Computed properties of Y2HfTiO7 (C2/m)

Y2HfTiO7 was modelled from Y2HfTiO7 (Cm; itself made from Y2Hf2O7 by substitution) by rearranging the Ti and Hf atoms into a pattern of space group C2/m.

VASP relaxed the cell in PBE, with PBE PAW potentials (O, Ti_sv, Y_sv, Hf_pv), a 520 eV cutoff, Gaussian smearing of 0.02 eV. That geometry also served for the hybrid HSEsol (VASP). A copy was also relaxed with the machine-learned potential MACE-MPA-0.

Computing times, on virtual CPUs of a shared server
Method | k-points | One run
PBE (VASP) | 4×3×3 | not given
r2SCAN (GPAW) | 4×3×3 | 62 min on 8 CPUs
HSEsol (VASP) | 2×2×2 | not given
MACE-MPA-0 | n/a | 1.1 s on 1 CPU
One run is the wall time to compute the 22-atom cell from scratch, at fixed geometry with those k-points, plus any analysis of its bands, orbitals and charges, which differs between methods.

{"space_group": "C2/m (No. 12)", "abc_angstrom": [11.702, 9.545, 6.8], "angles": [90, 114.17, 90], "sites": [["O", "8j", 0.1042, 0.3404, 0.3754], ["O", "8j", 0.4024, 0.3261, 0.1344], ["O", "4i", 0.141, 0, 0.5794], ["O", "4i", 0.6339, 0, 0.0606], ["O", "4i", 0.2418, 0, 0.2587], ["Ti", "4i", 0.299, 0, 0.5489], ["Hf", "4i", 0.8033, 0, 0.0565], ["Y", "4h", 0, 0.195, 0.5], ["Y", "4g", 0, 0.316, 0]]}

Y has 6 O at 2.20 to 2.40 Å; Hf has 5 O at 1.97 to 2.29 Å; Ti has 4 O at 1.81 to 1.94 Å.

Property | Method and value
Band gap (eV) | PBE gives 4.19, HSEsol gives 5.83
Formation energy (eV/atom) | PBE gives −3.460, MACE-MPA-0 gives −3.584
Volume per atom (Å³) | PBE gives 15.75, MACE-MPA-0 gives 15.95
Bulk modulus (GPa) | MACE-MPA-0 gives 113
Harmonic-mean hole mass (m_e) | PBE gives 1.56

In PBE the gap is nearly direct in this ordered cell; the valence edge is mainly O p; the conduction edge is mainly Ti d.

At 0 K, PBE finds no imaginary vibration at the zone centre.